Computed properties of Cu3Ga3S2O4 (P-1)

Cu3Ga3S2O4 was derived from CuGaO2 (R-3m) by replacing 33.3% of the O by S in an ordered pattern.

How was it computed?
We optimised the atoms and lattice with plane-wave PBEsol in Quantum ESPRESSO, keeping the symmetry. We then ran the hybrid HSE06 (VASP) on the result. For comparison we relaxed it with the machine-learned potential SevenNet-0.

Computing times, on virtual CPUs of a shared AMD EPYC server
Method | k-points | One run
PBEsol (Quantum ESPRESSO) | 6×6×4 | 3.4 min on 16 CPUs
r2SCAN (VASP) | 6×6×4 | not given
mTASK (VASP) | 6×6×4 | not given
HSE06 (VASP) | 3×3×3 | not given
SevenNet-0 | n/a | under 1 s on 1 CPU
One run is the wall time to compute the 12-atom cell from scratch, at fixed geometry with those k-points, plus any analysis of its bands, orbitals and charges, which differs between methods.

The formation energy's elemental references include the S8 molecule.

Where are the atoms?
data_Cu3Ga3S2O4
_symmetry_space_group_name_H-M 'P-1'
_symmetry_Int_Tables_number 2
_cell_length_a 5.431
_cell_length_b 5.436
_cell_length_c 6.383
_cell_angle_alpha 72.58
_cell_angle_beta 85.43
_cell_angle_gamma 61.45
loop_
_atom_site_label
_atom_site_fract_x
_atom_site_fract_y
_atom_site_fract_z
S1 0.1367 0.0882 0.2705
O1 0.4947 0.4012 0.319
O2 0.1892 0.2685 0.6424
Cu1 0.2246 0.1422 0.9448
Cu2 0.5 0.5 0
Ga1 0.1946 0.6325 0.4919
Ga2 0.5 0 0.5

Ga has 4 O at 1.94 to 2.13 and 2 S at 2.32 to 2.49 Å.

What does the calculation predict?
Band gap (eV): PBEsol gives 1.20, HSE06 gives 2.67
Formation energy (eV/atom): PBEsol gives −0.983, SevenNet-0 gives −0.960
Volume per atom (Å³): PBEsol gives 13.13, SevenNet-0 gives 13.31
Bulk modulus (GPa): SevenNet-0 gives 84

In PBEsol the gap is indirect; the valence edge is mainly Cu d.

What is known of its stability?
At 0 K, SevenNet-0 finds it unstable, with imaginary vibration at the zone centre (down to 25i cm⁻¹). Its PBEsol energy of mixing from CuGaO2 and CuGaS2 in the R-3m structure is +71 meV/atom.